Relaxed structures: LuNiSb

Films of LuNiSb with (110) faces were cut to different thicknesses. Each has the bulk's composition, and bare surfaces. The in-plane lattice was held at the bulk's, and all atoms relaxed.

The (110) surface of LuNiSb (F-43m), 4.4 Å film, relaxed in PBEsol (VASP):
6
Lattice="6.1838 0 0 0 4.3726 0 0 0 15.1864" pbc="T T F"
Sb 3.054 2.186 6.447
Lu 6.159 2.186 6.562
Ni 1.609 0 6.656
Ni 4.7 2.186 8.531
Lu 3.067 0 8.625
Sb 6.146 0 8.739

The (110) surface of LuNiSb (F-43m), 6.6 Å film, relaxed in PBEsol (VASP):
9
Lattice="6.1838 0 0 0 4.3726 0 0 0 17.3727" pbc="T T F"
Sb 3.063 2.186 6.375
Lu 6.16 2.186 6.488
Ni 1.561 0 6.656
Lu 3.099 0 8.686
Sb 6.167 0 8.686
Ni 4.722 2.186 8.686
Ni 1.561 0 10.716
Lu 6.16 2.186 10.885
Sb 3.063 2.186 10.997

The (110) surface of LuNiSb (F-43m), 8.7 Å film, relaxed in PBEsol (VASP):
12
Lattice="6.1838 0 0 0 4.3726 0 0 0 19.5591" pbc="T T F"
Sb 3.074 2.186 6.395
Lu 6.161 2.186 6.502
Ni 1.567 0 6.655
Lu 3.088 0 8.67
Sb 6.169 0 8.674
Ni 4.676 2.186 8.677
Ni 1.584 0 10.882
Sb 3.077 2.186 10.885
Lu 6.18 2.186 10.889
Ni 4.659 2.186 12.904
Lu 3.069 0 13.058
Sb 6.166 0 13.164

The (110) surface of LuNiSb (F-43m), 10.9 Å film, relaxed in PBEsol (VASP):
15
Lattice="6.1838 0 0 0 4.3726 0 0 0 21.7455" pbc="T T F"
Sb 3.073 2.186 6.405
Lu 6.169 2.186 6.498
Ni 1.565 0 6.66
Lu 3.087 0 8.673
Sb 6.162 0 8.674
Ni 4.682 2.186 8.679
Ni 1.53 0 10.873
Lu 0.005 2.186 10.873
Sb 3.098 2.186 10.873
Lu 3.087 0 13.072
Sb 6.162 0 13.072
Ni 4.682 2.186 13.067
Ni 1.565 0 15.085
Lu 6.169 2.186 15.248
Sb 3.073 2.186 15.34
